Relaxed structures: Ba2BiTaO6

One point defect at a time was put into Ba2BiTaO6: Ba vacancy; O interstitial; H interstitial. The perfect cell has 30 atoms. Its lattice was held, and the atoms relaxed.

Ba2BiTaO6 (Pm), relaxed in PBE:
{"group": "Pm", "cell": {"a": 4.079, "b": 8.046, "c": 5.571, "beta": 90.0}, "sites": [["Ba", "2c", 0, 0.2458, 0.1406], ["Bi", "1a", 0.4999, 0, 0.5986], ["O", "1a", 0.4999, 0, 0.9936], ["O", "1a", 0, 0, 0.4316], ["O", "1b", 0.5, 0.5, 0.9529], ["O", "1b", 0.9999, 0.5, 0.591], ["O", "2c", 0.4999, 0.2897, 0.4572], ["Ta", "1b", 0.5005, 0.5, 0.6171]]}

A neutral Ba vacancy in Ba2BiTaO6 (Pm), 30-atom cell, relaxed in PBE:
29
Lattice="4.0791 0 5.5715 0 8.0459 0 -8.1582 0 5.5715" pbc="T T T"
O 0.022 4.142 1.662
Ta -2.163 3.998 2.054
Bi -1.892 7.98 2.312
O -2.029 5.81 2.676
O -3.997 0.09 2.766
O 1.881 2.444 3.013
O 0.027 0.045 3.114
O -1.804 2.469 3.12
Ba -4.018 2.079 4.738
Ba -3.976 6.043 4.759
Ba -0.019 1.935 4.968
O -6.085 7.742 5.66
O -2.439 0.186 5.824
O 1.821 3.632 5.818
O -5.688 3.944 5.833
O 2.484 0.131 5.861
O -2.299 3.918 6.015
Ta -6.26 4.068 7.611
Ta -2.17 3.998 7.848
Bi -6.145 7.959 7.764
Bi -2.086 0.008 7.874
O 0.006 3.92 8.056
O -4.042 4.029 8.321
O -6.071 5.814 8.367
O -2.04 2.229 8.64
O -1.971 5.78 8.597
O -4.09 0.019 8.668
Ba -4.194 2.128 10.347
Ba -4.188 6.028 10.365

A neutral O interstitial in Ba2BiTaO6 (Pm), 30-atom cell, relaxed in PBE:
31
Lattice="4.0791 0 5.5715 0 8.0459 0 -8.1582 0 5.5715" pbc="T T T"
O 0.003 4.064 2.113
Ta -1.954 4.084 2.196
Bi -2.031 0.084 2.467
O -4.114 0.064 3.138
O -1.991 2.397 3.096
O -1.982 5.756 3.099
O 0.398 0.072 3.155
Ba -4.119 2.119 4.736
Ba -4.115 6.057 4.731
Ba 0.099 2.029 4.895
Ba 0.096 6.186 4.902
O -1.502 0.08 5.695
O -6.218 4.04 5.657
O -1.749 4.103 5.829
O 1.907 4.11 5.896
O -6.89 8.043 5.898
O 1.845 0.156 5.965
O -4.209 0.073 6.466
O -4.062 4.088 7.394
Ta -6.004 4.067 7.516
Bi -5.937 0.034 7.741
Bi -2.223 0.068 7.709
Ta -1.966 4.077 7.683
O -0.006 4.072 8.087
O -6.024 2.367 8.396
O -6.051 5.783 8.38
O -2.195 2.383 8.549
O -2.183 5.748 8.585
O -4.435 0.023 9.16
Ba -4.139 6.022 10.541
Ba -4.172 2.033 10.589

A neutral H interstitial in Ba2BiTaO6 (Pm), 30-atom cell, spin-polarized, relaxed in PBE:
31
Lattice="4.0791 0 5.5715 0 8.0459 0 -8.1582 0 5.5715" pbc="T T T"
Ta -1.973 4.092 2.236
Bi -2.107 0.092 2.401
O -0.03 4.065 2.37
O 0.108 0.154 2.819
O 2.117 5.763 2.949
O -4.266 0.115 3.036
O -2.057 5.832 3.03
O -2.074 2.363 3.079
O 2.242 2.58 3.217
Ba -4.191 2.202 4.655
Ba -4.185 6.08 4.68
Ba 0.049 2.064 4.758
Ba 0.038 6.178 4.758
O -1.764 8.023 5.525
O -6.378 3.783 5.814
O -1.66 4.09 5.782
O -6.16 7.429 5.756
O 1.885 0.159 5.86
O 1.937 4.097 5.962
H -4.186 0.936 6.836
O -4.064 4.139 7.272
Ta -5.972 4.065 7.647
Ta -1.975 4.078 7.629
Bi -2.256 0.123 7.679
Bi -5.881 0.018 7.779
O -0.039 4.071 8.161
O -2.24 2.403 8.528
O -2.189 5.731 8.523
O -4.131 7.913 9.152
Ba -4.053 5.889 10.566
Ba -4.15 1.848 10.663
